MgHg2BeTe4 (P-4m2)

This crystal was built from CdHg2ZnTe4 (P-4m2; itself made from CdTe by substitution) by replacing Cd by Mg, then replacing Zn by Be.

We optimised the atoms and lattice with plane-wave HSE06 in our DFT code, keeping the symmetry. We then ran r2SCAN+SOC (VASP) on the result. For comparison we relaxed it with r2SCAN (our DFT code) and the machine-learned potential PET-OMat-S.

Computing times, on virtual CPUs of a shared AMD EPYC server
Method | k-points | One run
HSE06 (our DFT code) | 5×5×2 | 67 s on 2 CPUs
r2SCAN (our DFT code) | 9×9×3 | 97 s on 1 CPU
r2SCAN+SOC (VASP) | 9×9×3 | not given
TPSS (VASP) | 9×9×3 | not given
HISS (our DFT code) | 5×5×2 | 78 s on 2 CPUs
PET-OMat-S | n/a | under 1 s on 1 CPU
One run is the wall time to compute the 8-atom cell from scratch, at fixed geometry with those k-points, plus any analysis of its bands, orbitals and charges, which differs between methods. Semilocal runs correct the energies, forces and stresses of HSE06 (our DFT code) and HISS (our DFT code) for a coarse k-mesh, and a single run's time leaves them out.

Band gap (eV): HSE06 gives 1.41, r2SCAN gives 1.02, r2SCAN+SOC gives 0.79
Formation energy (eV/atom): HSE06 gives −0.473, r2SCAN gives −0.430, PET-OMat-S gives −0.345
Volume per atom (Å³): HSE06 gives 31.32, r2SCAN gives 31.50, PET-OMat-S gives 32.28
Bulk modulus (GPa): PET-OMat-S gives 39
Harmonic-mean electron mass (m_e): r2SCAN gives 0.103, r2SCAN+SOC gives 0.095
Harmonic-mean hole mass (m_e): r2SCAN gives 0.20, r2SCAN+SOC gives 0.16
Shear modulus (GPa): PET-OMat-S gives 16

In HSE06 the gap is direct. The hybrid HISS in our DFT code disagrees on the band gap, giving 1.77 eV.

At 0 K, HSE06 finds no imaginary vibration at the zone centre.

The crystal is tetragonal (P-4m2). Its primitive cell in POSCAR format:
MgHg2BeTe4
1.0
0 -3.1244 3.1244
0 3.1244 3.1244
-12.8334 0 0
Be Mg Te Hg
1 1 4 2
Direct
0.5 0.5 0
0.5 0.5 0.5
0.5 0 0.3696
0 0.5 0.0971
0.5 0 0.9029
0 0.5 0.6304
0 0 0.7665
0 0 0.2335

Mg has 4 Te at 2.77 Å; Be has 4 Te at 2.54 Å; Hg has 4 Te at 2.82 Å.